Crystal record: Mg2AgH5 (Cmcm)

Mg2AgH5 was modelled from Mg2AgF5 (Cmcm) by replacing F by H.

Structure relaxed by HSE06 in our DFT code. Relaxed separately: r2SCAN (our DFT code) and the machine-learned potential PET-MAD-S 1.6.

Computing times, on virtual CPUs of a shared AMD EPYC server
Method | k-points | One run
HSE06 (our DFT code) | 8×8×3 | 51 s on 4 CPUs
r2SCAN (our DFT code) | 8×8×3 | 48 s on 1 CPU
r2SCAN+D3(BJ) (our DFT code) | 8×8×3 | 75 s on 1 CPU
PBE0-1/3 (our DFT code) | 4×4×2 | 68 s on 1 CPU
PET-MAD-S 1.6 | n/a | under 1 s on 1 CPU
One run is the wall time to compute the 16-atom cell from scratch, at fixed geometry with those k-points, plus any analysis of its bands, orbitals and charges, which differs between methods. Semilocal runs correct the energies, forces and stresses of PBE0-1/3 (our DFT code) for a coarse k-mesh, and a single run's time leaves them out.

A machine-learned potential finds that this structure, once disturbed, distorts and gains at least 39 meV per atom.

Method | Band gap (eV) | Formation energy (eV/atom) | Volume per atom (Å³) | Harmonic-mean electron mass (m_e)
HSE06 | 1.99 | −0.008 | 10.95 | n/a
r2SCAN | 1.28 | −0.025 | 10.83 | 0.628
PET-MAD-S 1.6 | n/a | 0.003 | 10.68 | n/a

In HSE06 the gap is indirect. PBE0-1/3 typically makes a semiconductor's gap 1.1 eV too wide. The hybrid PBE0-1/3 in our DFT code disagrees on the band gap, giving 3.31 eV. PBEsol in our DFT code disagrees on the band gap, giving 0.43 eV. Local-orbital LDA in the program CP2K has no result, as it relaxes the crystal to another structure.

At 0 K, PBEsol in our DFT code finds it unstable, with imaginary vibration at the zone centre (down to 628i cm⁻¹).

The crystal is orthorhombic (Cmcm). Its primitive cell in extended XYZ format, in Å:
16
Lattice="1.7671 -5.0165 0 1.7671 5.0165 0 0 0 9.8819" pbc="T T T"
H 1.767 -2.176 2.47
H 1.767 2.176 7.411
H 1.767 -3.214 5.304
H 1.767 3.214 4.578
H 1.767 3.214 0.363
H 1.767 -3.214 9.519
H 1.767 -0.439 6.149
H 1.767 0.439 3.733
H 1.767 0.439 1.208
H 1.767 -0.439 8.674
Mg 1.767 -1.408 0.619
Mg 1.767 1.408 9.263
Mg 1.767 1.408 5.56
Mg 1.767 -1.408 4.322
Ag 1.767 -4.016 2.47
Ag 1.767 4.016 7.411